Sc4H11F (Cm)

Sc4H11F was modelled from NpF3 (P63/mmc) by replacing Np by La, then replacing 91.7% of the F by H in an ordered pattern, then replacing La by Sc.

The geometry is from r2SCAN (our DFT code, 500 eV cutoff) under symmetry constraints. Values from PBEsol (our DFT code) and the machine-learned potential PET-MAD-S 1.6 follow a separate relaxation.

Computing times, on virtual CPUs of a shared AMD EPYC server
Method | k-points | One run
r2SCAN (our DFT code) | 7×5×7 | 58 s on 1 CPU
r2SCAN (VASP) | 7×5×7 | not given
PBEsol (our DFT code) | 7×5×7 | 48 s on 1 CPU
r2SCAN-L (VASP) | 7×5×7 | not given
r2SCAN+D3(BJ) (our DFT code) | 7×5×7 | 45 s on 1 CPU
HSE06 (our DFT code) | 7×5×7 | 3 min on 4 CPUs
N12-SX (VASP) | 4×3×4 | not given
PET-MAD-S 1.6 | n/a | under 1 s on 1 CPU
One run is the wall time to compute the 16-atom cell from scratch, at fixed geometry with those k-points, plus any analysis of its bands, orbitals and charges, which differs between methods.

The density of states is a broadened average over interpolated bands, and can be 20% or more from the value at the Fermi level itself.

The crystal is monoclinic, Cm (No. 8), with a = 13.896 Å, b = 3.322 Å, c = 5.913 Å, β = 115.1°. Its sites are H 2a (0.5554, 0, 0.915), 2a (0.0440, 0, 0.333), 2a (0.7122, 0, 0.037), 2a (0.2033, 0, 0.549), 2a (0.6147, 0, 0.622), 2a (0.1458, 0, 0.151), 2a (0.8709, 0, 0.868), 2a (0.3513, 0, 0.346), 2a (0.2980, 0, 0.955), 2a (0.7870, 0, 0.478), 2a (0.4516, 0, 0.121); F 2a (0.9627, 0, 0.616); Sc 2a (0.8761, 0, 0.196), 2a (0.3689, 0, 0.696), 2a (0.1327, 0, 0.817), 2a (0.6253, 0, 0.301).

Property | r2SCAN | PBEsol | PET-MAD-S 1.6
Formation energy (eV/atom) | −0.864 | −0.842 | −0.854
Volume per atom (Å³) | 7.72 | 7.52 | 7.87
Bulk modulus (GPa) | n/a | 103 | 84
Density of states within 0.4 eV of E_F (states/eV per atom) | 0.04 | 0.05 | n/a
Shear modulus (GPa) | n/a | 59 | 54
Debye temperature from elasticity (K) | n/a | 765 | 734

It has no band gap in r2SCAN, and the states at the Fermi level are mainly Sc d. It has none in HSE06 either.

At 0 K, PBEsol finds no imaginary vibration at the zone centre.